Relaxed structures: MgAlGaSnAs4

Hydrostatic pressure was applied to MgAlGaSnAs4. The atoms and the lattice relaxed at each pressure.

MgAlGaSnAs4 (I-4), relaxed in PBEsol+D3(BJ) (GPAW):
{"group": "I-4", "cell": {"a": 5.79, "c": 11.633}, "sites": [["Al", "2d", 0, 0.5, 0.75], ["As", "8g", 0.2465, 0.2476, 0.8668], ["Ga", "2c", 0, 0.5, 0.25], ["Mg", "2a", 0, 0, 0], ["Sn", "2b", 0, 0, 0.5]]}

MgAlGaSnAs4 (I-4), relaxed in N12 (VASP):
{"group": "I-4", "cell": {"a": 5.809, "c": 11.681}, "sites": [["Al", "2d", 0, 0.5, 0.75], ["As", "8g", 0.2458, 0.2479, 0.8664], ["Ga", "2c", 0, 0.5, 0.25], ["Mg", "2a", 0, 0, 0], ["Sn", "2b", 0, 0, 0.5]]}

MgAlGaSnAs4 (I-4), relaxed in HISS (our DFT code):
{"group": "I-4", "cell": {"a": 5.825, "c": 11.676}, "sites": [["Al", "2d", 0, 0.5, 0.75], ["As", "8g", 0.2492, 0.7506, 0.1333], ["Ga", "2c", 0, 0.5, 0.25], ["Mg", "2a", 0, 0, 0], ["Sn", "2b", 0, 0, 0.5]]}

MgAlGaSnAs4 (I-4), at 1 GPa, relaxed in HSE06 (our DFT code):
{"group": "I-4", "cell": {"a": 5.825, "c": 11.689}, "sites": [["Al", "2d", 0, 0.5, 0.75], ["As", "8g", 0.2477, 0.2485, 0.8667], ["Ga", "2c", 0, 0.5, 0.25], ["Mg", "2a", 0, 0, 0], ["Sn", "2b", 0, 0, 0.5]]}

MgAlGaSnAs4 (I-4), at 1 GPa, relaxed in PBEsol (our DFT code):
{"group": "I-4", "cell": {"a": 5.806, "c": 11.676}, "sites": [["Al", "2d", 0, 0.5, 0.75], ["As", "8g", 0.247, 0.7527, 0.1337], ["Ga", "2c", 0, 0.5, 0.25], ["Mg", "2a", 0, 0, 0], ["Sn", "2b", 0, 0, 0.5]]}

MgAlGaSnAs4 (I-4), at 1 GPa, relaxed in r2SCAN (our DFT code):
{"group": "I-4", "cell": {"a": 5.816, "c": 11.691}, "sites": [["Al", "2d", 0, 0.5, 0.75], ["As", "8g", 0.2473, 0.2476, 0.8664], ["Ga", "2c", 0, 0.5, 0.25], ["Mg", "2a", 0, 0, 0], ["Sn", "2b", 0, 0, 0.5]]}

MgAlGaSnAs4 (I-4), at 1 GPa, relaxed in PBEsol+D3(BJ) (GPAW):
{"group": "I-4", "cell": {"a": 5.761, "c": 11.58}, "sites": [["Al", "2d", 0, 0.5, 0.75], ["As", "8g", 0.2462, 0.2474, 0.8668], ["Ga", "2c", 0, 0.5, 0.25], ["Mg", "2a", 0, 0, 0], ["Sn", "2b", 0, 0, 0.5]]}

MgAlGaSnAs4 (I-4), at 1 GPa, relaxed in N12 (VASP):
{"group": "I-4", "cell": {"a": 5.777, "c": 11.622}, "sites": [["Al", "2d", 0, 0.5, 0.75], ["As", "8g", 0.2455, 0.2475, 0.8664], ["Ga", "2c", 0, 0.5, 0.25], ["Mg", "2a", 0, 0, 0], ["Sn", "2b", 0, 0, 0.5]]}

MgAlGaSnAs4 (I-4), at 1 GPa, relaxed in HISS (our DFT code):
{"group": "I-4", "cell": {"a": 5.796, "c": 11.624}, "sites": [["Al", "2d", 0, 0.5, 0.75], ["As", "8g", 0.2489, 0.7509, 0.1334], ["Ga", "2c", 0, 0.5, 0.25], ["Mg", "2a", 0, 0, 0], ["Sn", "2b", 0, 0, 0.5]]}

MgAlGaSnAs4 (I-4), at 2 GPa, relaxed in HSE06 (our DFT code):
{"group": "I-4", "cell": {"a": 5.796, "c": 11.637}, "sites": [["Al", "2d", 0, 0.5, 0.75], ["As", "8g", 0.2474, 0.2482, 0.8667], ["Ga", "2c", 0, 0.5, 0.25], ["Mg", "2a", 0, 0, 0], ["Sn", "2b", 0, 0, 0.5]]}

MgAlGaSnAs4 (I-4), at 2 GPa, relaxed in PBEsol (our DFT code):
{"group": "I-4", "cell": {"a": 5.776, "c": 11.621}, "sites": [["Al", "2d", 0, 0.5, 0.75], ["As", "8g", 0.2467, 0.7529, 0.1338], ["Ga", "2c", 0, 0.5, 0.25], ["Mg", "2a", 0, 0, 0], ["Sn", "2b", 0, 0, 0.5]]}

MgAlGaSnAs4 (I-4), at 2 GPa, relaxed in r2SCAN (our DFT code):
{"group": "I-4", "cell": {"a": 5.787, "c": 11.638}, "sites": [["Al", "2d", 0, 0.5, 0.75], ["As", "8g", 0.247, 0.2473, 0.8664], ["Ga", "2c", 0, 0.5, 0.25], ["Mg", "2a", 0, 0, 0], ["Sn", "2b", 0, 0, 0.5]]}

MgAlGaSnAs4 (I-4), at 2 GPa, relaxed in PBEsol+D3(BJ) (GPAW):
{"group": "I-4", "cell": {"a": 5.733, "c": 11.53}, "sites": [["Al", "2d", 0, 0.5, 0.75], ["As", "8g", 0.2459, 0.2471, 0.8668], ["Ga", "2c", 0, 0.5, 0.25], ["Mg", "2a", 0, 0, 0], ["Sn", "2b", 0, 0, 0.5]]}

MgAlGaSnAs4 (I-4), at 2 GPa, relaxed in N12 (VASP):
{"group": "I-4", "cell": {"a": 5.748, "c": 11.569}, "sites": [["Al", "2d", 0, 0.5, 0.75], ["As", "8g", 0.2453, 0.2472, 0.8664], ["Ga", "2c", 0, 0.5, 0.25], ["Mg", "2a", 0, 0, 0], ["Sn", "2b", 0, 0, 0.5]]}

MgAlGaSnAs4 (I-4), at 2 GPa, relaxed in HISS (our DFT code):
{"group": "I-4", "cell": {"a": 5.769, "c": 11.576}, "sites": [["Al", "2d", 0, 0.5, 0.75], ["As", "8g", 0.2486, 0.7511, 0.1334], ["Ga", "2c", 0, 0.5, 0.25], ["Mg", "2a", 0, 0, 0], ["Sn", "2b", 0, 0, 0.5]]}

MgAlGaSnAs4 (I-4), at 3 GPa, relaxed in HSE06 (our DFT code):
{"group": "I-4", "cell": {"a": 5.769, "c": 11.588}, "sites": [["Al", "2d", 0, 0.5, 0.75], ["As", "8g", 0.2472, 0.2479, 0.8667], ["Ga", "2c", 0, 0.5, 0.25], ["Mg", "2a", 0, 0, 0], ["Sn", "2b", 0, 0, 0.5]]}

MgAlGaSnAs4 (I-4), at 3 GPa, relaxed in PBEsol (our DFT code):
{"group": "I-4", "cell": {"a": 5.748, "c": 11.571}, "sites": [["Al", "2d", 0, 0.5, 0.75], ["As", "8g", 0.2464, 0.7532, 0.1338], ["Ga", "2c", 0, 0.5, 0.25], ["Mg", "2a", 0, 0, 0], ["Sn", "2b", 0, 0, 0.5]]}

MgAlGaSnAs4 (I-4), at 3 GPa, relaxed in r2SCAN (our DFT code):
{"group": "I-4", "cell": {"a": 5.76, "c": 11.589}, "sites": [["Al", "2d", 0, 0.5, 0.75], ["As", "8g", 0.2468, 0.247, 0.8664], ["Ga", "2c", 0, 0.5, 0.25], ["Mg", "2a", 0, 0, 0], ["Sn", "2b", 0, 0, 0.5]]}

MgAlGaSnAs4 (I-4), at 3 GPa, relaxed in PBEsol+D3(BJ) (GPAW):
{"group": "I-4", "cell": {"a": 5.707, "c": 11.484}, "sites": [["Al", "2d", 0, 0.5, 0.75], ["As", "8g", 0.2456, 0.2468, 0.8668], ["Ga", "2c", 0, 0.5, 0.25], ["Mg", "2a", 0, 0, 0], ["Sn", "2b", 0, 0, 0.5]]}

MgAlGaSnAs4 (I-4), at 3 GPa, relaxed in N12 (VASP):
{"group": "I-4", "cell": {"a": 5.72, "c": 11.519}, "sites": [["Al", "2d", 0, 0.5, 0.75], ["As", "8g", 0.245, 0.2468, 0.8664], ["Ga", "2c", 0, 0.5, 0.25], ["Mg", "2a", 0, 0, 0], ["Sn", "2b", 0, 0, 0.5]]}

MgAlGaSnAs4 (I-4), at 3 GPa, relaxed in HISS (our DFT code):
{"group": "I-4", "cell": {"a": 5.744, "c": 11.53}, "sites": [["Al", "2d", 0, 0.5, 0.75], ["As", "8g", 0.2483, 0.7514, 0.1334], ["Ga", "2c", 0, 0.5, 0.25], ["Mg", "2a", 0, 0, 0], ["Sn", "2b", 0, 0, 0.5]]}

MgAlGaSnAs4 (I-4), at 4 GPa, relaxed in HSE06 (our DFT code):
{"group": "I-4", "cell": {"a": 5.743, "c": 11.542}, "sites": [["Al", "2d", 0, 0.5, 0.75], ["As", "8g", 0.2469, 0.2476, 0.8667], ["Ga", "2c", 0, 0.5, 0.25], ["Mg", "2a", 0, 0, 0], ["Sn", "2b", 0, 0, 0.5]]}

MgAlGaSnAs4 (I-4), at 4 GPa, relaxed in PBEsol (our DFT code):
{"group": "I-4", "cell": {"a": 5.722, "c": 11.523}, "sites": [["Al", "2d", 0, 0.5, 0.75], ["As", "8g", 0.2461, 0.7535, 0.1338], ["Ga", "2c", 0, 0.5, 0.25], ["Mg", "2a", 0, 0, 0], ["Sn", "2b", 0, 0, 0.5]]}

MgAlGaSnAs4 (I-4), at 4 GPa, relaxed in r2SCAN (our DFT code):
{"group": "I-4", "cell": {"a": 5.735, "c": 11.543}, "sites": [["Al", "2d", 0, 0.5, 0.75], ["As", "8g", 0.2466, 0.2467, 0.8664], ["Ga", "2c", 0, 0.5, 0.25], ["Mg", "2a", 0, 0, 0], ["Sn", "2b", 0, 0, 0.5]]}

MgAlGaSnAs4 (I-4), at 4 GPa, relaxed in PBEsol+D3(BJ) (GPAW):
{"group": "I-4", "cell": {"a": 5.683, "c": 11.44}, "sites": [["Al", "2d", 0, 0.5, 0.75], ["As", "8g", 0.2454, 0.2466, 0.8669], ["Ga", "2c", 0, 0.5, 0.25], ["Mg", "2a", 0, 0, 0], ["Sn", "2b", 0, 0, 0.5]]}

MgAlGaSnAs4 (I-4), at 4 GPa, relaxed in N12 (VASP):
{"group": "I-4", "cell": {"a": 5.694, "c": 11.471}, "sites": [["Al", "2d", 0, 0.5, 0.75], ["As", "8g", 0.2448, 0.2466, 0.8664], ["Ga", "2c", 0, 0.5, 0.25], ["Mg", "2a", 0, 0, 0], ["Sn", "2b", 0, 0, 0.5]]}

MgAlGaSnAs4 (I-4), at 4 GPa, relaxed in HISS (our DFT code):
{"group": "I-4", "cell": {"a": 5.72, "c": 11.487}, "sites": [["Al", "2d", 0, 0.5, 0.75], ["As", "8g", 0.248, 0.7517, 0.1334], ["Ga", "2c", 0, 0.5, 0.25], ["Mg", "2a", 0, 0, 0], ["Sn", "2b", 0, 0, 0.5]]}
